Relaxed structures: TaPt3Se8

A uniaxial stress strained TaPt3Se8 along [001]. Positive strain is tensile. Indices refer to the conventional cell of the ordered crystal (C2/m). On the hexagonal axes of the simpler crystal in which Ta and Pt aren't told apart, [001] is of the type <10-10>. The atoms and the rest of the lattice relaxed, so that the only stress is the imposed one.

TaPt3Se8 (C2/m), unstable to distortion according to a learned potential, relaxed in rVV10:
{"group": "C2/m", "cell": {"a": 23.194, "b": 3.763, "c": 6.53, "beta": 106.19}, "sites": [["Pt", "2d", 0, 0.5, 0.5], ["Pt", "4i", 0.2497, 0, 0.2497], ["Se", "4i", 0.0647, 0, 0.7308], ["Se", "4i", 0.0675, 0.5, 0.2376], ["Se", "4i", 0.1891, 0.5, 0.0222], ["Se", "4i", 0.1901, 0, 0.5246], ["Ta", "2a", 0, 0, 0]]}

TaPt3Se8 (C2/m), unstable to distortion according to a learned potential, relaxed in HSE06+D3(BJ):
{"group": "C2/m", "cell": {"a": 22.104, "b": 3.644, "c": 6.321, "beta": 106.52}, "sites": [["Pt", "2d", 0, 0.5, 0.5], ["Pt", "4i", 0.2496, 0, 0.2492], ["Se", "4i", 0.0666, 0, 0.7305], ["Se", "4i", 0.0698, 0.5, 0.2432], ["Se", "4i", 0.1876, 0.5, 0.0203], ["Se", "4i", 0.1892, 0, 0.5235], ["Ta", "2a", 0, 0, 0]]}

TaPt3Se8 (C2/m), -1.6% uniaxial strain along [001], relaxed in r2SCAN+D3(BJ):
{"group": "C2/m", "cell": {"a": 23.72, "b": 3.691, "c": 6.263, "beta": 104.6}, "sites": [["Pt", "2d", 0, 0.5, 0.5], ["Pt", "4i", 0.2498, 0, 0.2498], ["Se", "4i", 0.0626, 0, 0.3981], ["Se", "4i", 0.0654, 0.5, 0.8911], ["Se", "4i", 0.1913, 0.5, 0.3585], ["Se", "4i", 0.1921, 0, 0.8587], ["Ta", "2a", 0, 0, 0]]}

TaPt3Se8 (C2/m), -1.6% uniaxial strain along [001], relaxed in rVV10:
{"group": "C2/m", "cell": {"a": 23.378, "b": 3.777, "c": 6.425, "beta": 105.43}, "sites": [["Pt", "2d", 0, 0.5, 0.5], ["Pt", "4i", 0.2497, 0, 0.2496], ["Se", "4i", 0.0647, 0, 0.398], ["Se", "4i", 0.0673, 0.5, 0.8959], ["Se", "4i", 0.1891, 0.5, 0.3563], ["Se", "4i", 0.1902, 0, 0.8561], ["Ta", "2a", 0, 0, 0]]}

TaPt3Se8 (C2/m), -1.6% uniaxial strain along [001], relaxed in HSE06+D3(BJ):
{"group": "C2/m", "cell": {"a": 22.239, "b": 3.659, "c": 6.219, "beta": 105.63}, "sites": [["Pt", "2d", 0, 0.5, 0.5], ["Pt", "4i", 0.2495, 0, 0.2499], ["Se", "4i", 0.0666, 0, 0.4021], ["Se", "4i", 0.0697, 0.5, 0.8953], ["Se", "4i", 0.1876, 0.5, 0.355], ["Se", "4i", 0.1893, 0, 0.855], ["Ta", "2a", 0, 0, 0]]}

TaPt3Se8 (C2/m), -0.8% uniaxial strain along [001], relaxed in r2SCAN+D3(BJ):
{"group": "C2/m", "cell": {"a": 23.672, "b": 3.683, "c": 6.313, "beta": 105.14}, "sites": [["Pt", "2d", 0, 0.5, 0.5], ["Pt", "4i", 0.2498, 0, 0.2498], ["Se", "4i", 0.0626, 0, 0.3986], ["Se", "4i", 0.0654, 0.5, 0.892], ["Se", "4i", 0.1913, 0.5, 0.3582], ["Se", "4i", 0.1921, 0, 0.8585], ["Ta", "2a", 0, 0, 0]]}

TaPt3Se8 (C2/m), -0.8% uniaxial strain along [001], relaxed in rVV10:
{"group": "C2/m", "cell": {"a": 23.311, "b": 3.77, "c": 6.477, "beta": 105.96}, "sites": [["Pt", "2d", 0, 0.5, 0.5], ["Pt", "4i", 0.2497, 0, 0.2496], ["Se", "4i", 0.0647, 0, 0.3983], ["Se", "4i", 0.0674, 0.5, 0.8966], ["Se", "4i", 0.1891, 0.5, 0.3561], ["Se", "4i", 0.1902, 0, 0.8559], ["Ta", "2a", 0, 0, 0]]}

TaPt3Se8 (C2/m), -0.8% uniaxial strain along [001], relaxed in HSE06+D3(BJ):
{"group": "C2/m", "cell": {"a": 22.184, "b": 3.652, "c": 6.27, "beta": 106.16}, "sites": [["Pt", "2d", 0, 0.5, 0.5], ["Pt", "4i", 0.2496, 0, 0.2499], ["Se", "4i", 0.0666, 0, 0.4024], ["Se", "4i", 0.0697, 0.5, 0.896], ["Se", "4i", 0.1876, 0.5, 0.3549], ["Se", "4i", 0.1892, 0, 0.855], ["Ta", "2a", 0, 0, 0]]}

TaPt3Se8 (C2/m), +0.8% uniaxial strain along [001], relaxed in r2SCAN+D3(BJ):
{"group": "C2/m", "cell": {"a": 23.49, "b": 3.667, "c": 6.415, "beta": 105.51}, "sites": [["Pt", "2d", 0, 0.5, 0.5], ["Pt", "4i", 0.2498, 0, 0.2498], ["Se", "4i", 0.0626, 0, 0.7259], ["Se", "4i", 0.0654, 0.5, 0.2378], ["Se", "4i", 0.1913, 0.5, 0.0245], ["Se", "4i", 0.1921, 0, 0.5259], ["Ta", "2a", 0, 0, 0]]}

TaPt3Se8 (C2/m), +0.8% uniaxial strain along [001], relaxed in rVV10:
{"group": "C2/m", "cell": {"a": 23.076, "b": 3.755, "c": 6.581, "beta": 106.1}, "sites": [["Pt", "2d", 0, 0.5, 0.5], ["Pt", "4i", 0.2497, 0, 0.2497], ["Se", "4i", 0.0646, 0, 0.7304], ["Se", "4i", 0.0675, 0.5, 0.2371], ["Se", "4i", 0.189, 0.5, 0.0223], ["Se", "4i", 0.1901, 0, 0.5247], ["Ta", "2a", 0, 0, 0]]}

TaPt3Se8 (C2/m), +0.8% uniaxial strain along [001], relaxed in HSE06+D3(BJ):
{"group": "C2/m", "cell": {"a": 21.985, "b": 3.636, "c": 6.37, "beta": 106.44}, "sites": [["Pt", "2d", 0, 0.5, 0.5], ["Pt", "4i", 0.2496, 0, 0.2492], ["Se", "4i", 0.0666, 0, 0.7305], ["Se", "4i", 0.0698, 0.5, 0.2432], ["Se", "4i", 0.1876, 0.5, 0.0202], ["Se", "4i", 0.1892, 0, 0.5233], ["Ta", "2a", 0, 0, 0]]}

TaPt3Se8 (C2/m), +1.6% uniaxial strain along [001], relaxed in r2SCAN+D3(BJ):
{"group": "C2/m", "cell": {"a": 23.358, "b": 3.66, "c": 6.466, "beta": 105.46}, "sites": [["Pt", "2d", 0, 0.5, 0.5], ["Pt", "4i", 0.2498, 0, 0.2498], ["Se", "4i", 0.0626, 0, 0.7257], ["Se", "4i", 0.0654, 0.5, 0.2375], ["Se", "4i", 0.1912, 0.5, 0.0245], ["Se", "4i", 0.192, 0, 0.5257], ["Ta", "2a", 0, 0, 0]]}

TaPt3Se8 (C2/m), +1.6% uniaxial strain along [001], relaxed in rVV10:
{"group": "C2/m", "cell": {"a": 22.949, "b": 3.748, "c": 6.633, "beta": 106.04}, "sites": [["Pt", "2d", 0, 0.5, 0.5], ["Pt", "4i", 0.2497, 0, 0.2496], ["Se", "4i", 0.0646, 0, 0.7299], ["Se", "4i", 0.0675, 0.5, 0.2364], ["Se", "4i", 0.189, 0.5, 0.0222], ["Se", "4i", 0.1901, 0, 0.5247], ["Ta", "2a", 0, 0, 0]]}

TaPt3Se8 (C2/m), +1.6% uniaxial strain along [001], relaxed in HSE06+D3(BJ):
{"group": "C2/m", "cell": {"a": 21.86, "b": 3.628, "c": 6.421, "beta": 106.37}, "sites": [["Pt", "2d", 0, 0.5, 0.5], ["Pt", "4i", 0.2496, 0, 0.2492], ["Se", "4i", 0.0666, 0, 0.7301], ["Se", "4i", 0.0698, 0.5, 0.2425], ["Se", "4i", 0.1876, 0.5, 0.0202], ["Se", "4i", 0.1891, 0, 0.5233], ["Ta", "2a", 0, 0, 0]]}

TaPt3Se8 (C2/m), +1.6% uniaxial strain along [001], other dimensions held, relaxed in r2SCAN+D3(BJ):
{"group": "C2/m", "cell": {"a": 23.644, "b": 3.675, "c": 6.466, "beta": 105.85}, "sites": [["Pt", "2d", 0, 0.5, 0.5], ["Pt", "4i", 0.2498, 0, 0.2498], ["Se", "4i", 0.0619, 0, 0.7268], ["Se", "4i", 0.0647, 0.5, 0.2389], ["Se", "4i", 0.1919, 0.5, 0.0236], ["Se", "4i", 0.1927, 0, 0.5248], ["Ta", "2a", 0, 0, 0]]}

TaPt3Se8 (C2/m), +1.6% uniaxial strain along [001], other dimensions held, relaxed in rVV10:
{"group": "C2/m", "cell": {"a": 23.236, "b": 3.763, "c": 6.634, "beta": 106.42}, "sites": [["Pt", "2d", 0, 0.5, 0.5], ["Pt", "4i", 0.2497, 0, 0.2497], ["Se", "4i", 0.0639, 0, 0.7308], ["Se", "4i", 0.0667, 0.5, 0.2377], ["Se", "4i", 0.1897, 0.5, 0.0214], ["Se", "4i", 0.1907, 0, 0.5238], ["Ta", "2a", 0, 0, 0]]}

TaPt3Se8 (C2/m), +1.6% uniaxial strain along [001], other dimensions held, relaxed in HSE06+D3(BJ):
{"group": "C2/m", "cell": {"a": 22.136, "b": 3.644, "c": 6.421, "beta": 106.78}, "sites": [["Pt", "2d", 0, 0.5, 0.5], ["Pt", "4i", 0.2496, 0, 0.2492], ["Se", "4i", 0.0659, 0, 0.7309], ["Se", "4i", 0.069, 0.5, 0.2439], ["Se", "4i", 0.1883, 0.5, 0.0194], ["Se", "4i", 0.1897, 0, 0.5224], ["Ta", "2a", 0, 0, 0]]}
